Relaxed structures: WMo3Te8

Biaxial strain was applied to WMo3Te8 in the (001) plane. Positive strain is tensile. Indices refer to the conventional cell of the ordered crystal (Pm). The atoms and the rest of the lattice relaxed, so that the only stress is the imposed one.

WMo3Te8 (Pm), -2% biaxial strain in the (001) plane, relaxed in PBE+D3(BJ) (GPAW):
{"group": "Pm", "cell": {"a": 6.184, "b": 3.399, "c": 13.69, "beta": 93.79}, "sites": [["Mo", "1a", 0.6809, 0, 0.4934], ["Mo", "1b", 0.3198, 0.5, 0.5067], ["Mo", "1b", 0.8182, 0.5, 0.9918], ["Te", "1a", 0.0542, 0, 0.3922], ["Te", "1a", 0.443, 0, 0.6522], ["Te", "1a", 0.5875, 0, 0.1077], ["Te", "1a", 0.9035, 0, 0.8463], ["Te", "1b", 0.096, 0.5, 0.1538], ["Te", "1b", 0.4118, 0.5, 0.8922], ["Te", "1b", 0.5577, 0.5, 0.3478], ["Te", "1b", 0.9465, 0.5, 0.6079], ["W", "1a", 0.1808, 0, 0.008]]}

WMo3Te8 (Pm), -1% biaxial strain in the (001) plane, relaxed in PBE+D3(BJ) (GPAW):
{"group": "Pm", "cell": {"a": 6.247, "b": 3.434, "c": 13.44, "beta": 94.17}, "sites": [["Mo", "1a", 0.6813, 0, 0.4939], ["Mo", "1b", 0.3202, 0.5, 0.5067], ["Mo", "1b", 0.818, 0.5, 0.9913], ["Te", "1a", 0.0536, 0, 0.3927], ["Te", "1a", 0.4442, 0, 0.6541], ["Te", "1a", 0.5889, 0, 0.1073], ["Te", "1a", 0.9021, 0, 0.8441], ["Te", "1b", 0.097, 0.5, 0.1555], ["Te", "1b", 0.4097, 0.5, 0.8923], ["Te", "1b", 0.557, 0.5, 0.3464], ["Te", "1b", 0.9478, 0.5, 0.6078], ["W", "1a", 0.1803, 0, 0.008]]}

WMo3Te8 (Pm), +1% biaxial strain in the (001) plane, relaxed in PBE+D3(BJ) (GPAW):
{"group": "Pm", "cell": {"a": 6.367, "b": 3.503, "c": 13.155, "beta": 94.23}, "sites": [["Mo", "1a", 0.6805, 0, 0.4937], ["Mo", "1b", 0.3191, 0.5, 0.5065], ["Mo", "1b", 0.8189, 0.5, 0.9915], ["Te", "1a", 0.0537, 0, 0.3934], ["Te", "1a", 0.4428, 0, 0.655], ["Te", "1a", 0.5897, 0, 0.1067], ["Te", "1a", 0.9025, 0, 0.843], ["Te", "1b", 0.0985, 0.5, 0.1568], ["Te", "1b", 0.4103, 0.5, 0.8932], ["Te", "1b", 0.5568, 0.5, 0.3452], ["Te", "1b", 0.9459, 0.5, 0.6069], ["W", "1a", 0.1812, 0, 0.008]]}

WMo3Te8 (Pm), +2% biaxial strain in the (001) plane, relaxed in PBE+D3(BJ) (GPAW):
{"group": "Pm", "cell": {"a": 6.432, "b": 3.538, "c": 13.034, "beta": 94.22}, "sites": [["Mo", "1a", 0.6822, 0, 0.4937], ["Mo", "1b", 0.3198, 0.5, 0.5064], ["Mo", "1b", 0.8176, 0.5, 0.9918], ["Te", "1a", 0.0555, 0, 0.3938], ["Te", "1a", 0.4434, 0, 0.6551], ["Te", "1a", 0.5881, 0, 0.1063], ["Te", "1a", 0.9013, 0, 0.8428], ["Te", "1b", 0.0977, 0.5, 0.157], ["Te", "1b", 0.4092, 0.5, 0.8936], ["Te", "1b", 0.5583, 0.5, 0.3449], ["Te", "1b", 0.9465, 0.5, 0.6066], ["W", "1a", 0.1802, 0, 0.0079]]}

WMo3Te8 (Pm), +2% biaxial strain in the (001) plane, other dimensions held, relaxed in PBE+D3(BJ) (GPAW):
{"group": "Pm", "cell": {"a": 6.436, "b": 3.538, "c": 13.28, "beta": 94.26}, "sites": [["Mo", "1a", 0.6806, 0, 0.4938], ["Mo", "1b", 0.3192, 0.5, 0.5066], ["Mo", "1b", 0.819, 0.5, 0.9917], ["Te", "1a", 0.0545, 0, 0.3951], ["Te", "1a", 0.4429, 0, 0.6529], ["Te", "1a", 0.5895, 0, 0.105], ["Te", "1a", 0.9022, 0, 0.8452], ["Te", "1b", 0.0991, 0.5, 0.1545], ["Te", "1b", 0.41, 0.5, 0.8948], ["Te", "1b", 0.5568, 0.5, 0.3474], ["Te", "1b", 0.9453, 0.5, 0.6053], ["W", "1a", 0.181, 0, 0.0077]]}
